Relaxed structures: C10H8Cl2F2N2Pt

In C10H8Cl2F2N2Pt at 0.5 GPa, every Cl atom was replaced by Br or I. Each began in the structure of C10H8Cl2F2N2Pt, and the atoms and the lattice relaxed at 0.5 GPa within its symmetry.

C10H8Cl2F2N2Pt (P-1), at 0.5 GPa, relaxed in r2SCAN+rVV10:
{"group": "P-1", "cell": {"a": 6.6, "b": 6.961, "c": 7.408, "alpha": 64.42, "beta": 63.79, "gamma": 80.49}, "sites": [["C", "2i", 0.1187, 0.446, 0.6933], ["C", "2i", 0.2225, 0.6171, 0.4953], ["C", "2i", 0.2949, 0.2066, 0.5328], ["C", "2i", 0.3712, 0.5835, 0.3095], ["C", "2i", 0.4071, 0.3738, 0.3346], ["Cl", "2i", 0.138, 0.1307, 0.1627], ["F", "2i", 0.4435, 0.6733, 0.8335], ["H", "2i", 0.0041, 0.4676, 0.8411], ["H", "2i", 0.1832, 0.7771, 0.487], ["H", "2i", 0.3149, 0.0428, 0.5517], ["H", "2i", 0.4581, 0.7133, 0.1523], ["N", "2i", 0.1541, 0.2442, 0.7105], ["Pt", "1a", 0, 0, 0]]}

C10H8Br2F2N2Pt (P-1), at 0.5 GPa, relaxed in r2SCAN+D3(BJ):
{"group": "P-1", "cell": {"a": 6.664, "b": 7.283, "c": 7.378, "alpha": 105.76, "beta": 114.81, "gamma": 101.16}, "sites": [["Br", "2i", 0.3258, 0.8855, 0.1666], ["C", "2i", 0.1674, 0.2074, 0.4634], ["C", "2i", 0.1824, 0.4304, 0.2928], ["C", "2i", 0.2524, 0.3701, 0.657], ["C", "2i", 0.2741, 0.5967, 0.4855], ["C", "2i", 0.3119, 0.5689, 0.6742], ["F", "2i", 0.274, 0.3298, 0.8294], ["H", "2i", 0.1305, 0.0522, 0.4508], ["H", "2i", 0.1502, 0.4476, 0.1433], ["H", "2i", 0.3184, 0.7482, 0.4873], ["H", "2i", 0.3821, 0.6956, 0.8276], ["N", "2i", 0.1314, 0.2388, 0.2827], ["Pt", "1a", 0, 0, 0]]}

C10H8Br2F2N2Pt (P-1), at 0.5 GPa, relaxed in rVV10:
{"group": "P-1", "cell": {"a": 6.664, "b": 7.288, "c": 7.355, "alpha": 105.12, "beta": 101.92, "gamma": 113.9}, "sites": [["Br", "2i", 0.3336, 0.1685, 0.8897], ["C", "2i", 0.1695, 0.4693, 0.2096], ["C", "2i", 0.1811, 0.2909, 0.4306], ["C", "2i", 0.254, 0.6626, 0.3719], ["C", "2i", 0.2724, 0.4837, 0.5962], ["C", "2i", 0.3118, 0.6762, 0.5693], ["F", "2i", 0.2775, 0.8409, 0.332], ["H", "2i", 0.1351, 0.4603, 0.0559], ["H", "2i", 0.1482, 0.1387, 0.4476], ["H", "2i", 0.3155, 0.4824, 0.7468], ["H", "2i", 0.3816, 0.8297, 0.6957], ["N", "2i", 0.1317, 0.2842, 0.2399], ["Pt", "1a", 0, 0, 0]]}

C10H8I2F2N2Pt (P-1), at 0.5 GPa, relaxed in r2SCAN+D3(BJ):
{"group": "P-1", "cell": {"a": 6.693, "b": 7.564, "c": 7.749, "alpha": 106.97, "beta": 113.25, "gamma": 101.8}, "sites": [["C", "2i", 0.1407, 0.1988, 0.4379], ["C", "2i", 0.1849, 0.419, 0.2891], ["C", "2i", 0.2242, 0.356, 0.6248], ["C", "2i", 0.2732, 0.5796, 0.4748], ["C", "2i", 0.2966, 0.5504, 0.6491], ["F", "2i", 0.2319, 0.3152, 0.7837], ["H", "2i", 0.0908, 0.0465, 0.4187], ["H", "2i", 0.1646, 0.4378, 0.1509], ["H", "2i", 0.3255, 0.7279, 0.4823], ["H", "2i", 0.3651, 0.6727, 0.7972], ["I", "2i", 0.3418, 0.8834, 0.1674], ["N", "2i", 0.1219, 0.2314, 0.2717], ["Pt", "1a", 0, 0, 0]]}

C10H8I2F2N2Pt (P-1), at 0.5 GPa, relaxed in rVV10:
{"group": "P-1", "cell": {"a": 6.667, "b": 7.595, "c": 7.689, "alpha": 106.45, "beta": 103.37, "gamma": 111.96}, "sites": [["C", "2i", 0.1487, 0.4491, 0.2019], ["C", "2i", 0.1834, 0.2903, 0.419], ["C", "2i", 0.2333, 0.6378, 0.359], ["C", "2i", 0.2722, 0.478, 0.5791], ["C", "2i", 0.3013, 0.6583, 0.5515], ["F", "2i", 0.248, 0.8049, 0.3193], ["H", "2i", 0.104, 0.4336, 0.0515], ["H", "2i", 0.1595, 0.1479, 0.4372], ["H", "2i", 0.3211, 0.4824, 0.7262], ["H", "2i", 0.3709, 0.808, 0.6738], ["I", "2i", 0.3451, 0.1709, 0.8862], ["N", "2i", 0.1242, 0.2763, 0.2327], ["Pt", "1a", 0, 0, 0]]}

C10H8I2F2N2Pt (P-1), at 0.5 GPa, relaxed in r2SCAN+rVV10:
{"group": "P-1", "cell": {"a": 6.618, "b": 7.566, "c": 7.718, "alpha": 106.98, "beta": 113.03, "gamma": 101.98}, "sites": [["C", "2i", 0.1405, 0.199, 0.4385], ["C", "2i", 0.1845, 0.419, 0.2884], ["C", "2i", 0.2244, 0.3566, 0.6257], ["C", "2i", 0.2733, 0.5799, 0.4745], ["C", "2i", 0.2974, 0.551, 0.6497], ["F", "2i", 0.2316, 0.3161, 0.7853], ["H", "2i", 0.0907, 0.0466, 0.4195], ["H", "2i", 0.1638, 0.4374, 0.1494], ["H", "2i", 0.3257, 0.7284, 0.4816], ["H", "2i", 0.3666, 0.6738, 0.7983], ["I", "2i", 0.3443, 0.884, 0.1688], ["N", "2i", 0.1215, 0.2314, 0.2716], ["Pt", "1a", 0, 0, 0]]}
